Crystal record: TaVCo2Sb2 (P-4m2)

This crystal was built from VCoSb (F-43m) by replacing 50% of the V by W in an ordered pattern, then replacing W by Ta.

How was it computed?
We optimised the atoms and lattice with plane-wave r2SCAN in our DFT code, keeping the symmetry. We then ran optB86b-vdW+SOC (VASP) on the result. For comparison we relaxed it with PBEsol (our DFT code).

Computing times, on virtual CPUs of a shared AMD EPYC server
Method | k-points | One run
r2SCAN (our DFT code) | 9×9×6 | 2 min on 1 CPU
PBEsol (our DFT code) | 9×9×6 | 74 s on 1 CPU
optB86b-vdW+SOC (VASP) | 9×9×6 | not given
rSCAN (VASP) | 9×9×6 | not given
TM (VASP) | 9×9×6 | not given
HSE06 (our DFT code) | 7×7×5 | 82 s on 6 CPUs
PBEsol+DMFT (w2dynamics) | 10×10×8 | not given
One run is the wall time to compute the 6-atom cell from scratch, at fixed geometry with those k-points, plus any analysis of its bands, orbitals and charges, which differs between methods. DMFT's k-points and times are for primitive cells, which can have fewer atoms, and one run covers its bands and all the iterations of its loop.

r2SCAN tends to overstate a metal's moments. The density of states is a broadened average over interpolated bands, and can be 20% or more from the value at the Fermi level itself. Bulk TaVCo2Sb2 was computed with parallel spins. At its relaxed geometry under PBEsol, the lower of two antiparallel starts ends within 15 meV per magnetic atom, so the true order is left open. That test may not hold for r2SCAN, which finds much larger moments.

Where are the atoms?
data_TaVCo2Sb2
_symmetry_space_group_name_H-M 'P-4m2'
_symmetry_Int_Tables_number 115
_cell_length_a 4.165
_cell_length_b 4.165
_cell_length_c 5.9
_cell_angle_alpha 90
_cell_angle_beta 90
_cell_angle_gamma 90
loop_
_atom_site_label
_atom_site_fract_x
_atom_site_fract_y
_atom_site_fract_z
Ta1 0 0 0
V1 0.5 0.5 0.5
Co1 0.5 0 0.2374
Sb1 0 0 0.5
Sb2 0.5 0.5 0

What is known of its stability?
At 0 K, r2SCAN finds no imaginary vibration at the zone centre.

What does the calculation predict?
Property | r2SCAN | PBEsol | optB86b-vdW+SOC
Formation energy (eV/atom) | −0.218 | −0.224 | n/a
Spin moment per atom (μB) | 0.33 | 0.33 | 0.33
Volume per atom (Å³) | 17.06 | 16.66 | n/a
Density of states at E_F (states/eV per atom) | 0.55 | 0.84 | 0.85
Highest phonon at Γ (cm⁻¹) | 267 | 263 | n/a

It has no band gap in r2SCAN, and the states at the Fermi level are mainly V d and Co d. The hybrid HSE06 in the program VASP has no result, as it failed a test of convergence. Dynamical mean-field theory (PBEsol+DMFT in w2dynamics; U = 7.3 eV and J = 0.88 eV on Co d; U = 4.9 eV and J = 0.64 eV on V d; a static U of 2 eV on Sb p) describes the paramagnet at 600 K. Such results depend on U and J, and some true Mott insulators stay metals. The paramagnet is a metal whose carriers scatter strongly off the large moments of V, so no mass enhancement is given. It has unscreened d moments of up to 2.0 μB.